Relaxed structures: ThOsSi3

One point defect at a time was put into ThOsSi3: Si vacancy (5-fold site); Os vacancy; Th-on-Os antisite. The perfect cell has 25 atoms. Its lattice was held, and the atoms relaxed.

A neutral Si vacancy (5-fold site) in ThOsSi3 (I4mm), 25-atom cell, relaxed in r2SCAN:
{"group": "I4", "cell": {"a": 9.486, "c": 9.951}, "sites": [["Os", "2a", 0, 0, 0.953], ["Os", "8c", 0.0996, 0.7011, 0.4423], ["Si", "4b", 0, 0.5, 0.3368], ["Si", "8c", 0.0963, 0.7011, 0.6783], ["Si", "8c", 0.1022, 0.1948, 0.8389], ["Si", "8c", 0.1118, 0.2235, 0.3411], ["Th", "2a", 0, 0, 0.6015], ["Th", "8c", 0.0948, 0.7072, 0.104]]}

A neutral Si vacancy (5-fold site) in ThOsSi3 (I4mm), 25-atom cell, relaxed in PBEsol:
{"group": "I4", "cell": {"a": 9.424, "c": 9.882}, "sites": [["Os", "2a", 0, 0, 0.9576], ["Os", "8c", 0.0995, 0.7017, 0.4434], ["Si", "4b", 0, 0.5, 0.3365], ["Si", "8c", 0.0969, 0.7013, 0.6802], ["Si", "8c", 0.1004, 0.1956, 0.8397], ["Si", "8c", 0.1086, 0.2172, 0.3378], ["Th", "2a", 0, 0, 0.6021], ["Th", "8c", 0.0962, 0.7051, 0.1023]]}

A neutral Os vacancy in ThOsSi3 (I4mm), 25-atom cell, relaxed in r2SCAN:
{"group": "I4", "cell": {"a": 9.486, "c": 9.951}, "sites": [["Os", "8c", 0.11, 0.6975, 0.8429], ["Si", "2a", 0, 0, 0.5869], ["Si", "4b", 0, 0.5, 0.2368], ["Si", "8c", 0.0918, 0.1832, 0.24], ["Si", "8c", 0.0971, 0.2055, 0.7372], ["Si", "8c", 0.0996, 0.6962, 0.0798], ["Th", "2a", 0, 0, 0.9969], ["Th", "8c", 0.1041, 0.6992, 0.5069]]}

A neutral Os vacancy in ThOsSi3 (I4mm), 25-atom cell, relaxed in PBEsol:
{"group": "I4", "cell": {"a": 9.424, "c": 9.882}, "sites": [["Os", "8c", 0.1099, 0.6983, 0.8435], ["Si", "2a", 0, 0, 0.5768], ["Si", "4b", 0, 0.5, 0.2367], ["Si", "8c", 0.0901, 0.1807, 0.2446], ["Si", "8c", 0.0968, 0.2049, 0.7353], ["Si", "8c", 0.0996, 0.6971, 0.0816], ["Th", "2a", 0, 0, 0.9953], ["Th", "8c", 0.1043, 0.6979, 0.5046]]}

A neutral Th-on-Os antisite in ThOsSi3 (I4mm), 25-atom cell, relaxed in r2SCAN:
25
Lattice="-2.1212 6.3635 -4.9756 -6.3635 -2.1212 -4.9756 -6.3635 -2.1212 4.9756" pbc="T T T"
Si -8.497 2.497 -7.21
Si -6.173 4.158 -7.228
Si -4.273 4.193 -5.662
Si -8.441 -0.081 -5.638
Th -6.224 1.976 -5.107
Th -10.724 1.932 -4.968
Th -8.513 4.086 -4.238
Os -12.704 -0.101 -3.257
Os -8.382 -0.111 -3.261
Os -4.323 -0.082 -3.257
Os -4.229 4.166 -3.322
Si -6.371 0.966 -2.48
Si -6.376 3.706 -2.395
Si -10.541 -0.148 -2.289
Si -8.846 2.054 -2.299
Si -3.965 2.078 -2.282
Si -8.747 -2.247 -2.224
Si -6.374 -1.306 -2.074
Si -10.629 -2.201 -0.655
Si -6.357 2.117 -0.556
Th -4.164 0.01 0.001
Th -8.541 0.103 0.042
Th -8.49 4.142 -0.034
Si -8.483 -2.101 2.681
Si -6.444 -0.155 2.69

A neutral Th-on-Os antisite in ThOsSi3 (I4mm), 25-atom cell, relaxed in PBEsol:
25
Lattice="-2.1074 6.3221 -4.9408 -6.3221 -2.1074 -4.9408 -6.3221 -2.1074 4.9408" pbc="T T T"
Si -8.464 2.349 -7.153
Si -6.121 4.1 -7.189
Si -8.384 -0.045 -5.643
Si -4.247 4.163 -5.641
Th -6.161 1.944 -5.076
Th -10.659 1.909 -4.891
Th -2.163 6.226 -4.916
Th -8.406 4.01 -4.229
Os -12.64 -0.134 -3.263
Os -8.338 -0.086 -3.268
Os -4.279 -0.098 -3.253
Os -4.255 4.152 -3.307
Si -6.316 0.904 -2.463
Si -10.479 -0.148 -2.287
Si -3.972 2.072 -2.276
Si -8.655 -2.209 -2.208
Si -8.705 2.061 -2.226
Si -6.381 4.037 -2.249
Si -6.309 -1.339 -2.032
Si -10.563 -2.232 -0.676
Si -6.383 2.151 -0.605
Th -8.491 0.05 0.047
Th -4.15 0.036 -0.003
Si -8.398 -2.112 2.646
Si -6.35 -0.198 2.655
